Relaxed structures: Zr4TiN5

The amount of S in Zr4TiN5 was varied, by putting it in place of one N atom (site 2 of 3) in cells of 30 and 10 atoms. In each cell the atoms and the lattice relaxed.

Zr4TiN5 (R-3m), relaxed in r2SCAN (VASP):
{"group": "R-3m", "cell": {"a": 3.203, "c": 39.088}, "sites": [["N", "3a", 0, 0, 0], ["N", "6c", 0, 0, 0.1969], ["N", "6c", 0, 0, 0.4019], ["Ti", "3b", 0, 0, 0.5], ["Zr", "6c", 0, 0, 0.1028], ["Zr", "6c", 0, 0, 0.2993]]}

S substituting for N (site 2 of 3) in Zr4TiN5 (R-3m), 6.67% S, relaxed in r2SCAN (VASP):
{"group": "C2/m", "cell": {"a": 5.6, "b": 9.705, "c": 13.334, "beta": 98.11}, "sites": [["N", "4g", 0, 0.3335, 0], ["N", "4i", 0.1033, 0.5, 0.7883], ["N", "4i", 0.1955, 0, 0.5894], ["N", "8j", 0.0927, 0.163, 0.7882], ["N", "8j", 0.1968, 0.3338, 0.589], ["S", "2a", 0, 0, 0], ["Ti", "2d", 0, 0.5, 0.5], ["Ti", "4h", 0, 0.1658, 0.5], ["Zr", "4i", 0.1032, 0, 0.309], ["Zr", "4i", 0.1735, 0.5, 0.111], ["Zr", "8j", 0.1043, 0.3333, 0.3133], ["Zr", "8j", 0.2183, 0.1815, 0.1112]]}

S substituting for N (site 2 of 3) in Zr4TiN5 (R-3m), 6.67% S, relaxed in PBEsol (Quantum ESPRESSO):
{"group": "C2/m", "cell": {"a": 5.553, "b": 9.624, "c": 13.218, "beta": 98.11}, "sites": [["N", "4g", 0, 0.3334, 0], ["N", "4i", 0.1028, 0.5, 0.7884], ["N", "4i", 0.1956, 0, 0.5887], ["N", "8j", 0.0931, 0.1634, 0.7884], ["N", "8j", 0.1965, 0.3337, 0.5885], ["S", "2a", 0, 0, 0], ["Ti", "2d", 0, 0.5, 0.5], ["Ti", "4h", 0, 0.1663, 0.5], ["Zr", "4i", 0.1034, 0, 0.3097], ["Zr", "4i", 0.176, 0.5, 0.1106], ["Zr", "8j", 0.1042, 0.3334, 0.313], ["Zr", "8j", 0.217, 0.1802, 0.1108]]}

S substituting for N (site 2 of 3) in Zr4TiN5 (R-3m), 20% S, relaxed in r2SCAN (VASP):
10
Lattice="1.6173 2.8013 0 -1.6173 2.8013 0 0 -1.8675 13.9883" pbc="T T T"
S 0 0 0
Zr 0 3.735 1.892
N 0 1.868 3.201
Zr 0 0 4.481
N 0 3.735 5.808
Ti 0 1.868 6.994
N 0 0 8.18
Zr 0 3.735 9.507
N 0 1.868 10.787
Zr 0 0 12.097

S substituting for N (site 2 of 3) in Zr4TiN5 (R-3m), 20% S, relaxed in PBEsol (Quantum ESPRESSO):
10
Lattice="1.6015 2.7738 0 -1.6015 2.7738 0 0 -1.8492 13.884" pbc="T T T"
S 0 0 0
Zr 0 3.698 1.875
N 0 1.849 3.168
Zr 0 0 4.45
N 0 3.698 5.773
Ti 0 1.849 6.942
N 0 0 8.111
Zr 0 3.698 9.434
N 0 1.849 10.716
Zr 0 0 12.009
